TbNdNi2C8 (I4/mmm)

The starting structure is that of TbNiB4 (I4/mmm), with the Tb on one of its sites replaced by Nd, and B replaced by C.

VASP relaxed the atoms and the lattice in PBE, with PBE PAW potentials (C, Ni_pv, Nd_3, Tb_3), a 520 eV cutoff, Gaussian smearing of 0.1 eV and 5×5×5 k-points along the computed cell's own vectors. The spins are collinear and spin–orbit coupling is left out, so no moment has an orbital part. An atom's moment is the part within a sphere round it, so the atoms' moments needn't add up to the cell's.

Computing times, on virtual CPUs of a shared server
Method | k-points | Work | Runs | Total CPU time
PBE (VASP) | 5×5×5 | 1 cell of 24 atoms, relaxed | 8 | 2.6 h
A total includes any relaxation, mostly from another method's geometry, and further runs for band edges, spin states, other properties or references, whose cells and meshes can differ.

A machine-learned potential finds that the relaxed structure, once disturbed, distorts and gains about 458 meV per atom or more. The 4f electrons of Nd are frozen in the core, as in Nd³⁺, so no computed moment includes theirs. By Hund's rules the free ion has 3.27 μB, from spin and orbit together, and a crystal's field can lower that. The 4f electrons of Tb are frozen in the core, as in Tb³⁺, so no computed moment includes theirs. By Hund's rules the free ion has 9 μB, from spin and orbit together, and a crystal's field can lower that. The PBE formation energy is against the pure elements, each relaxed by the same method, and has no fitted corrections. In a test on known compounds, such values lay typically 0.05 eV per atom from measured enthalpies, and over 0.18 in one case of ten.

The crystal is tetragonal (I4/mmm). Its 24-atom cell in POSCAR format:
TbNdNi2C8
1.0
-3.8035 3.8035 3.9204
3.8035 -3.8035 3.9204
3.8035 3.8035 -3.9204
C Ni Nd Tb
16 4 2 2
Direct
0.091 0.3039 0.3949
0.909 0.6961 0.6051
0.909 0.3039 0.2129
0.091 0.6961 0.7871
0.6961 0.909 0.6051
0.3039 0.091 0.3949
0.6961 0.091 0.7871
0.3039 0.909 0.2129
0.4198 0.4198 0.5218
0.898 0.898 0.4782
0.5802 0.102 0
0.102 0.5802 0
0.5802 0.5802 0.4782
0.102 0.102 0.5218
0.898 0.4198 0
0.4198 0.898 0
0.5 0.2646 0.7646
0.5 0.7354 0.2354
0.7354 0.5 0.2354
0.2646 0.5 0.7646
0.2066 0.2066 0
0.7934 0.7934 0
0.75 0.25 0.5
0.25 0.75 0.5

Spin moments in μB, without the 4f electrons of Nd and Tb, in the same order of atoms:
PBE: 0.00 0.00 0.00 0.00 0.00 0.00 0.00 0.00 0.00 0.00 0.00 0.00 0.00 0.00 0.00 0.00 0.00 0.00 0.00 0.00 0.00 0.00 0.00 0.00

Net spin moment of the 24-atom cell, without the 4f electrons of Nd and Tb: PBE gives 0.00 μB
Formation energy: PBE gives 0.810 eV/atom
Volume: PBE gives 9.45 Å³ per atom

In PBE the state given has no atom with a moment of 0.1 μB or more, and no gap or one of under 0.1 eV. Its spins started with sizes of 1.5 μB on Ni. The crystal was first relaxed from a start with parallel spins, and two other patterns of signs were then tried at that geometry. Both ended with much the same moments as the first. An order that wasn't tried may lie lower. The relaxation kept the symmetry of the atoms and their starting spins. Any distortions of under 0.02 Å were then averaged out.

As the formation energy is positive, the crystal is unstable against its elements in this method.